Relaxed structures: CsCaLaBr6

In CsCaLaBr6, every Br atom was replaced by Cl or I. Each began in the structure of CsCaLaBr6, and the atoms and the lattice relaxed within its symmetry.

CsCaLaBr6 (P312), relaxed in r2SCAN (our DFT code):
{"group": "P312", "cell": {"a": 7.649, "c": 7.838}, "sites": [["Br", "6l", 0.005, 0.3801, 0.7143], ["Ca", "1d", "1/3", "2/3", 0.5], ["Cs", "1a", 0, 0, 0], ["La", "1f", "2/3", "1/3", 0.5]]}

CsCaLaBr6 (P312), relaxed in PBEsol (our DFT code):
{"group": "P312", "cell": {"a": 7.555, "c": 7.737}, "sites": [["Br", "6l", 0.0049, 0.3814, 0.7162], ["Ca", "1d", "1/3", "2/3", 0.5], ["Cs", "1a", 0, 0, 0], ["La", "1f", "2/3", "1/3", 0.5]]}

CsCaLaBr6 (P312), relaxed in vdW-DF3-opt1 (Quantum ESPRESSO) (doubtful: it relaxed to a cell whose proportions differ from the given one's by over 8%):
{"group": "P312", "cell": {"a": 7.605, "c": 7.196}, "sites": [["Br", "6l", 0.0059, 0.3941, 0.7371], ["Ca", "1d", "1/3", "2/3", 0.5], ["Cs", "1a", 0, 0, 0], ["La", "1f", "2/3", "1/3", 0.5]]}

CsCaLaBr6 (P312), relaxed in r2SCAN+SOC (our DFT code):
{"group": "P312", "cell": {"a": 7.648, "c": 7.842}, "sites": [["Br", "6l", 0.0051, 0.38, 0.7142], ["Ca", "1d", "1/3", "2/3", 0.5], ["Cs", "1a", 0, 0, 0], ["La", "1f", "2/3", "1/3", 0.5]]}

CsCaLaBr6 (P312), relaxed in LDA (CP2K) (doubtful: it relaxed to a cell whose proportions differ from the given one's by over 8%):
{"group": "P312", "cell": {"a": 7.546, "c": 7.009}, "sites": [["Br", "6l", 0.0063, 0.4024, 0.7451], ["Ca", "1d", "1/3", "2/3", 0.5], ["Cs", "1a", 0, 0, 0], ["La", "1f", "2/3", "1/3", 0.5]]}

CsCaLaCl6 (P312), relaxed in PBEsol (our DFT code):
{"group": "P312", "cell": {"a": 7.242, "c": 7.36}, "sites": [["Ca", "1d", "1/3", "2/3", 0.5], ["Cl", "6l", 0.0056, 0.3817, 0.7102], ["Cs", "1a", 0, 0, 0], ["La", "1f", "2/3", "1/3", 0.5]]}

CsCaLaCl6 (P312), relaxed in vdW-DF3-opt1 (Quantum ESPRESSO):
{"group": "P312", "cell": {"a": 7.279, "c": 6.902}, "sites": [["Ca", "1d", "1/3", "2/3", 0.5], ["Cl", "6l", 0.0066, 0.3919, 0.728], ["Cs", "1a", 0, 0, 0], ["La", "1f", "2/3", "1/3", 0.5]]}

CsCaLaCl6 (P312), relaxed in r2SCAN+SOC (our DFT code):
{"group": "P312", "cell": {"a": 7.318, "c": 7.46}, "sites": [["Ca", "1d", "1/3", "2/3", 0.5], ["Cl", "6l", 0.0059, 0.3814, 0.709], ["Cs", "1a", 0, 0, 0], ["La", "1f", "2/3", "1/3", 0.5]]}

CsCaLaCl6 (P312), relaxed in LDA (CP2K) (doubtful: it relaxed to a cell whose proportions differ from the given one's by over 8%):
{"group": "P312", "cell": {"a": 7.215, "c": 6.724}, "sites": [["Ca", "1d", "1/3", "2/3", 0.5], ["Cl", "6l", 0.0072, 0.3989, 0.7355], ["Cs", "1a", 0, 0, 0], ["La", "1f", "2/3", "1/3", 0.5]]}

CsCaLaI6 (P312), relaxed in PBEsol (our DFT code):
{"group": "P312", "cell": {"a": 8.044, "c": 8.299}, "sites": [["Ca", "1d", "1/3", "2/3", 0.5], ["Cs", "1a", 0, 0, 0], ["I", "6l", 0.0041, 0.3782, 0.721], ["La", "1f", "2/3", "1/3", 0.5]]}

CsCaLaI6 (P312), relaxed in vdW-DF3-opt1 (Quantum ESPRESSO) (doubtful: it relaxed to a cell whose proportions differ from the given one's by over 8%):
{"group": "P312", "cell": {"a": 8.117, "c": 7.714}, "sites": [["Ca", "1d", "1/3", "2/3", 0.5], ["Cs", "1a", 0, 0, 0], ["I", "6l", 0.0048, 0.3908, 0.742], ["La", "1f", "2/3", "1/3", 0.5]]}

CsCaLaI6 (P312), relaxed in r2SCAN+SOC (our DFT code):
{"group": "P312", "cell": {"a": 8.178, "c": 8.435}, "sites": [["Ca", "1d", "1/3", "2/3", 0.5], ["Cs", "1a", 0, 0, 0], ["I", "6l", 0.0038, 0.3755, 0.718], ["La", "1f", "2/3", "1/3", 0.5]]}

CsCaLaI6 (P312), relaxed in LDA (CP2K) (doubtful: it relaxed to a cell whose proportions differ from the given one's by over 8%):
{"group": "P312", "cell": {"a": 8.046, "c": 7.576}, "sites": [["Ca", "1d", "1/3", "2/3", 0.5], ["Cs", "1a", 0, 0, 0], ["I", "6l", 0.0054, 0.3997, 0.7485], ["La", "1f", "2/3", "1/3", 0.5]]}

CsCaLaCl6 (P312), held on the lattice of CsCaLaBr6, relaxed in r2SCAN (our DFT code):
{"group": "P312", "cell": {"a": 7.648, "c": 7.852}, "sites": [["Ca", "1d", "1/3", "2/3", 0.5], ["Cl", "6l", 0.0027, 0.3848, 0.6927], ["Cs", "1a", 0, 0, 0], ["La", "1f", "2/3", "1/3", 0.5]]}

CsCaLaCl6 (P312), held on the lattice of CsCaLaBr6, relaxed in PBEsol (our DFT code):
{"group": "P312", "cell": {"a": 7.555, "c": 7.737}, "sites": [["Ca", "1d", "1/3", "2/3", 0.5], ["Cl", "6l", 0.0025, 0.3851, 0.694], ["Cs", "1a", 0, 0, 0], ["La", "1f", "2/3", "1/3", 0.5]]}

CsCaLaCl6 (P312), held on the lattice of CsCaLaBr6, relaxed in vdW-DF3-opt1 (Quantum ESPRESSO) (doubtful: it relaxed to a cell whose proportions differ from the given one's by over 8%):
{"group": "P312", "cell": {"a": 7.604, "c": 7.199}, "sites": [["Ca", "1d", "1/3", "2/3", 0.5], ["Cl", "6l", 0.0033, 0.3861, 0.7081], ["Cs", "1a", 0, 0, 0], ["La", "1f", "2/3", "1/3", 0.5]]}

CsCaLaCl6 (P312), held on the lattice of CsCaLaBr6, relaxed in r2SCAN+SOC (our DFT code):
{"group": "P312", "cell": {"a": 7.647, "c": 7.85}, "sites": [["Ca", "1d", "1/3", "2/3", 0.5], ["Cl", "6l", 0.0027, 0.3847, 0.6927], ["Cs", "1a", 0, 0, 0], ["La", "1f", "2/3", "1/3", 0.5]]}

CsCaLaCl6 (P312), held on the lattice of CsCaLaBr6, relaxed in LDA (CP2K) (doubtful: it relaxed to a cell whose proportions differ from the given one's by over 8%):
{"group": "P312", "cell": {"a": 7.542, "c": 7.014}, "sites": [["Ca", "1d", "1/3", "2/3", 0.5], ["Cl", "6l", 0.0039, 0.3865, 0.7111], ["Cs", "1a", 0, 0, 0], ["La", "1f", "2/3", "1/3", 0.5]]}
